Ag3NO4 (P-43n)

Ag3NO4 was derived from Ag3PO4 (P-43n) by replacing P by N.

How was it computed?
We optimised the atoms and lattice with plane-wave PBE in Quantum ESPRESSO, keeping the symmetry. We then ran rSCAN (VASP) on the result. For comparison we relaxed it with the machine-learned potential SevenNet-l3i5.

Computing times, on virtual CPUs of a shared server
Method | k-points | One run
PBE (Quantum ESPRESSO) | 5×5×5 | 77 s on 6 CPUs
rSCAN (VASP) | 5×5×5 | not given
SevenNet-l3i5 | n/a | 1 s on 1 CPU
One run is the wall time to compute the 16-atom cell from scratch, at fixed geometry with those k-points, plus any analysis of its bands, orbitals and charges, which differs between methods.

A machine-learned potential finds that this structure, once disturbed, distorts and gains at least 87 meV per atom. The density of states is a broadened average over interpolated bands, and can be 20% or more from the value at the Fermi level itself. The orbitals' densities at the program's own Fermi level add up to more than the PBE density of states. Two such values in three are over 10% too low, and some by half.

What does the calculation predict?
Band gap (eV): PBE gives 0.00, rSCAN gives 0.15
Formation energy (eV/atom): PBE gives 0.072, SevenNet-l3i5 gives 0.040
Volume per atom (Å³): PBE gives 12.99, SevenNet-l3i5 gives 13.10
Density of states within 0.4 eV of E_F (states/eV per atom): PBE gives 0.06

It has no band gap in PBE. In VASP, PBE gives a formation energy of 0.020 eV/atom. Local-orbital PBEsol in the program SIESTA disagrees on the formation energy, giving −0.097 eV/atom.

What is known of its stability?
At 0 K, SevenNet-l3i5 finds it unstable, with imaginary vibration at the zone centre (down to 73i cm⁻¹). In PBE it is unstable against its elements.

Where are the atoms?
The crystal is cubic (P-43n). Its primitive cell in extended XYZ format, in Å:
16
Lattice="5.9232 0 0 0 5.9232 0 0 0 5.9232" pbc="T T T"
O 5.114 5.114 5.114
O 3.771 2.152 3.771
O 2.152 3.771 3.771
O 3.771 3.771 2.152
O 2.152 2.152 2.152
O 0.809 0.809 5.114
O 0.809 5.114 0.809
O 5.114 0.809 0.809
N 2.962 2.962 2.962
N 0 0 0
Ag 0 2.962 1.481
Ag 0 2.962 4.442
Ag 4.442 0 2.962
Ag 2.962 1.481 0
Ag 1.481 0 2.962
Ag 2.962 4.442 0